Hg6S5Se (P-4m2)

Hg6S5Se was built from Cd6S5Se (P-4m2; itself made from CdS by substitution) by replacing Cd by Hg.

How was it computed?
Structure relaxed by PBEsol in our DFT code. Also run on that structure: the hybrid HSE06+D3(BJ) (our DFT code). Relaxed separately: the machine-learned potential PET-OMAD-S+D3(BJ).

Computing times, on virtual CPUs of a shared Intel Xeon (Granite Rapids) server
Method | k-points | One run
PBEsol (our DFT code) | 6×6×2 | 3.1 min on 1 CPU
revTPSS (VASP) | 6×6×2 | not given
HSE06+D3(BJ) (our DFT code) | 3×3×1 | 4.6 min on 1 CPU
PET-OMAD-S+D3(BJ) | n/a | under 1 s on 1 CPU
One run is the wall time to compute the 12-atom cell from scratch, at fixed geometry with those k-points, plus any analysis of its bands, orbitals and charges, which differs between methods.

Spin-orbit coupling is left out of the properties listed below, though the crystal holds Hg. The formation energy's elemental references include the S8 molecule.

Where are the atoms?
data_Hg6S5Se
_symmetry_space_group_name_H-M 'P-4m2'
_symmetry_Int_Tables_number 115
_cell_length_a 4.187
_cell_length_b 4.187
_cell_length_c 17.737
_cell_angle_alpha 90
_cell_angle_beta 90
_cell_angle_gamma 90
loop_
_atom_site_label
_atom_site_fract_x
_atom_site_fract_y
_atom_site_fract_z
S1 0.5 0.5 0
S2 0 0 0.1637
S3 0.5 0.5 0.3275
Se1 0 0 0.5
Hg1 0 0.5 0.2454
Hg2 0.5 0 0.0818
Hg3 0.5 0 0.4093

What is known of its stability?
At 0 K, PBEsol finds no imaginary vibration at the zone centre, though PET-OMAD-S+D3(BJ) finds a vibration that is very soft or unstable.

What does the calculation predict?
Property | Method and value
Band gap (eV) | PBEsol gives 0.00, HSE06+D3(BJ) gives 0.30
Formation energy (eV/atom) | PBEsol gives −0.199, PET-OMAD-S+D3(BJ) gives −0.215
Volume per atom (Å³) | PBEsol gives 25.92, PET-OMAD-S+D3(BJ) gives 25.09
Bulk modulus (GPa) | PBEsol gives 59

It has no band gap in PBEsol.